Relaxed structures: In6GaP7

In In6GaP7, every P atom was replaced by N, As or Sb. Each began in the structure of In6GaP7, and the atoms and the lattice relaxed within its symmetry.

In6GaP7 (R3), relaxed in PBEsol (VASP):
{"group": "R3", "cell": {"a": 10.872, "c": 10.07}, "sites": [["Ga", "3a", 0, 0, 0.7151], ["In", "9b", 0.05, 0.8111, 0.3851], ["In", "9b", 0.144, 0.4275, 0.71], ["P", "3a", 0, 0, 0.9507], ["P", "9b", 0.0427, 0.8182, 0.6377], ["P", "9b", 0.1452, 0.4286, 0.962]]}

In6GaN7 (R3), relaxed in PBEsol (VASP):
{"group": "R3", "cell": {"a": 9.194, "c": 8.519}, "sites": [["Ga", "3a", 0, 0, 0.715], ["In", "9b", 0.0511, 0.8118, 0.3856], ["In", "9b", 0.1449, 0.4274, 0.7096], ["N", "3a", 0, 0, 0.946], ["N", "9b", 0.0412, 0.8214, 0.6394], ["N", "9b", 0.1458, 0.4281, 0.9617]]}

In6GaAs7 (R3), relaxed in PBEsol (VASP):
{"group": "R3", "cell": {"a": 11.277, "c": 10.442}, "sites": [["As", "3a", 0, 0, 0.9516], ["As", "9b", 0.0429, 0.8176, 0.6375], ["As", "9b", 0.1451, 0.4288, 0.962], ["Ga", "3a", 0, 0, 0.7151], ["In", "9b", 0.0498, 0.8111, 0.385], ["In", "9b", 0.1438, 0.4275, 0.71]]}

In6GaSb7 (R3), relaxed in PBEsol (VASP):
{"group": "R3", "cell": {"a": 12.088, "c": 11.189}, "sites": [["Ga", "3a", 0, 0, 0.715], ["In", "9b", 0.0495, 0.8108, 0.3846], ["In", "9b", 0.1438, 0.4276, 0.7103], ["Sb", "3a", 0, 0, 0.953], ["Sb", "9b", 0.0434, 0.8167, 0.6368], ["Sb", "9b", 0.1448, 0.4288, 0.9623]]}

In6GaAs7 (R3), held on the lattice of In6GaP7, relaxed in r2SCAN (VASP):
{"group": "R3", "cell": {"a": 10.918, "c": 10.112}, "sites": [["As", "3a", 0, 0, 0.9507], ["As", "9b", 0.0422, 0.8178, 0.6382], ["As", "9b", 0.1453, 0.429, 0.9615], ["Ga", "3a", 0, 0, 0.715], ["In", "9b", 0.0497, 0.8109, 0.3858], ["In", "9b", 0.1442, 0.4276, 0.7093]]}

In6GaAs7 (R3), held on the lattice of In6GaP7, relaxed in PBEsol (VASP):
{"group": "R3", "cell": {"a": 10.872, "c": 10.07}, "sites": [["As", "3a", 0, 0, 0.9509], ["As", "9b", 0.0421, 0.8176, 0.6384], ["As", "9b", 0.1455, 0.4292, 0.9612], ["Ga", "3a", 0, 0, 0.7151], ["In", "9b", 0.0497, 0.811, 0.386], ["In", "9b", 0.144, 0.4276, 0.709]]}
